CuZnO2 (P-4m2)

This crystal was built from MgZnO2 (P-4m2; itself made from ZnO by substitution) by replacing Mg by Cu.

The DFT code relaxed the cell in PBE, with the DFT code's soft PAW datasets, plane waves to 420 eV, Gaussian smearing of 0.1 eV. A copy was also relaxed with the machine-learned potential MACE-MPA-0 and r2SCAN.

Computing times, on virtual CPUs of a shared Intel Xeon (Granite Rapids) server
Method | k-points | One run
PBE | 11×11×8 | 2.2 min on 1 CPU
r2SCAN | 11×11×8 | 2.3 min on 1 CPU
HSE06 | 6×6×4 | 1.9 min on 2 CPUs
MACE-MPA-0 | n/a | under 1 s on 1 CPU
One run is the wall time to compute the 4-atom cell from scratch, at fixed geometry with those k-points, plus any analysis of its bands, orbitals and charges, which differs between methods.

The density of states is a broadened average over interpolated bands, and can be 20% or more from the value at the Fermi level itself. The Fermi velocity is from interpolated bands, which at times puts it 10 to 20% too low. Bulk CuZnO2 was computed with parallel spins. At its relaxed geometry under PBE, the lower of two antiparallel starts ends within 15 meV per magnetic atom, so the true order is left open.

Property | PBE | MACE-MPA-0 | r2SCAN
Formation energy (eV/atom) | −0.857 | −1.006 | −1.032
Spin moment per atom (μB) | 0.22 | n/a | 0.25
Volume per atom (Å³) | 12.04 | 12.10 | 11.54
Bulk modulus (GPa) | 127 | n/a | n/a
Density of states at E_F (states/eV per atom) | 0.61 | n/a | 0.38
Shear modulus (GPa) | 29 | n/a | n/a
Debye temperature from elasticity (K) | 334 | n/a | n/a
Highest phonon at Γ (cm⁻¹) | 487 | 459 | n/a
Mean Fermi velocity (10⁵ m/s) | 1.9 | n/a | 2.3

It has no band gap in PBE, and the states at the Fermi level are mainly Cu d and O p.

At 0 K, PBE finds no imaginary vibration at the zone centre, though MACE-MPA-0 finds almost no stiffness against one strain.

The crystal is tetragonal (P-4m2). Its primitive cell in fractional coordinates:
a, b, c = 3.197, 3.197, 4.712 Å; α, β, γ = 90°, 90°, 90°
O 0.5 0 0.2506
O 0 0.5 0.7494
Cu 0 0 0
Zn 0.5 0.5 0.5